Relaxed structures: MoZrTi2O8

Hydrostatic pressure was applied to MoZrTi2O8. The atoms and the lattice relaxed at each pressure.

MoZrTi2O8 (P422), at 1.5 GPa, spin-polarized, relaxed in r2SCAN (VASP):
{"group": "P422", "cell": {"a": 4.994, "c": 4.873}, "sites": [["Mo", "1d", 0.5, 0.5, 0.5], ["O", "8p", 0.2054, 0.3005, 0.7467], ["Ti", "2e", 0, 0.5, 0], ["Zr", "1b", 0, 0, 0.5]]}

MoZrTi2O8 (P422), at 1.5 GPa, spin-polarized, relaxed in PBEsol (VASP):
{"group": "P422", "cell": {"a": 4.963, "c": 4.854}, "sites": [["Mo", "1d", 0.5, 0.5, 0.5], ["O", "8p", 0.2074, 0.3006, 0.7455], ["Ti", "2e", 0, 0.5, 0], ["Zr", "1b", 0, 0, 0.5]]}

MoZrTi2O8 (P422), at 3 GPa, spin-polarized, relaxed in r2SCAN (VASP):
{"group": "P422", "cell": {"a": 4.982, "c": 4.865}, "sites": [["Mo", "1d", 0.5, 0.5, 0.5], ["O", "8p", 0.206, 0.3, 0.7469], ["Ti", "2e", 0, 0.5, 0], ["Zr", "1b", 0, 0, 0.5]]}

MoZrTi2O8 (P422), at 3 GPa, spin-polarized, relaxed in PBEsol (VASP):
{"group": "P422", "cell": {"a": 4.951, "c": 4.846}, "sites": [["Mo", "1d", 0.5, 0.5, 0.5], ["O", "8p", 0.208, 0.3001, 0.7457], ["Ti", "2e", 0, 0.5, 0], ["Zr", "1b", 0, 0, 0.5]]}

MoZrTi2O8 (P422), at 4.5 GPa, spin-polarized, relaxed in r2SCAN (VASP):
{"group": "P422", "cell": {"a": 4.971, "c": 4.858}, "sites": [["Mo", "1d", 0.5, 0.5, 0.5], ["O", "8p", 0.2065, 0.2995, 0.7471], ["Ti", "2e", 0, 0.5, 0], ["Zr", "1b", 0, 0, 0.5]]}

MoZrTi2O8 (P422), at 4.5 GPa, spin-polarized, relaxed in PBEsol (VASP):
{"group": "P422", "cell": {"a": 4.94, "c": 4.839}, "sites": [["Mo", "1d", 0.5, 0.5, 0.5], ["O", "8p", 0.2086, 0.2996, 0.746], ["Ti", "2e", 0, 0.5, 0], ["Zr", "1b", 0, 0, 0.5]]}
